Relaxed structures: WMoSe3Te

One point defect at a time was put into WMoSe3Te: Mo vacancy; W vacancy (next to 2 Se and 4 Te). The perfect cell has 24 atoms. Its lattice was held, and the atoms relaxed.

A neutral Mo vacancy in WMoSe3Te (Imm2), 24-atom cell, relaxed in PBE+D3(BJ) (VASP):
23
Lattice="-3.3361 0 -5.7676 -3.3361 0 5.7676 1.6681 13.0549 2.8838" pbc="T T T"
Te -3.332 1.918 -3.914
W -3.337 0.016 -1.96
Se -3.337 8.118 -1.799
Se -3.337 4.856 -1.731
Se -4.997 1.702 -1.041
Se -1.674 1.699 -1.033
Te -1.661 11.19 -1.034
Mo -1.562 6.515 -0.919
W -5.005 0.021 0.843
W -1.665 0.024 0.86
Se -1.319 8.266 0.872
Se -4.881 5.044 1.181
Se -1.788 5.039 1.179
Se -3.334 11.381 1.839
Te -3.339 1.895 1.863
Se -0.001 11.401 1.857
Mo -0.001 6.427 2.05
Se -3.337 7.881 3.491
W -3.334 0.019 3.822
Se -3.338 4.638 4.262
Te -1.674 11.196 4.74
Mo -1.778 6.515 4.849
Se -2.021 8.267 6.639

A neutral W vacancy (next to 2 Se and 4 Te) in WMoSe3Te (Imm2), 24-atom cell, relaxed in PBE+D3(BJ) (VASP):
23
Lattice="-3.3361 0 -5.7676 -3.3361 0 5.7676 1.6681 13.0549 2.8838" pbc="T T T"
Te -3.241 1.778 -3.86
Se -3.338 4.867 -1.931
Se -3.335 8.188 -1.939
W -3.301 0 -1.767
Se -1.668 1.749 -0.953
Mo -1.669 6.532 -0.974
Te -1.573 11.277 -0.976
Se -5.004 1.66 -0.925
W -1.668 0 0.84
Se -5.006 4.876 0.939
Se -1.667 4.867 0.945
Se -5.002 8.189 0.954
Se -1.67 8.188 0.953
Te -3.432 1.777 1.907
Mo -3.335 6.521 1.907
Mo -0.001 6.523 1.91
Se 0 11.305 1.931
Se -3.336 11.394 1.958
Se -3.334 4.866 3.837
Se -3.338 8.179 3.823
W -3.371 0 4.001
Mo -1.667 6.534 4.791
Te -1.764 11.278 4.791
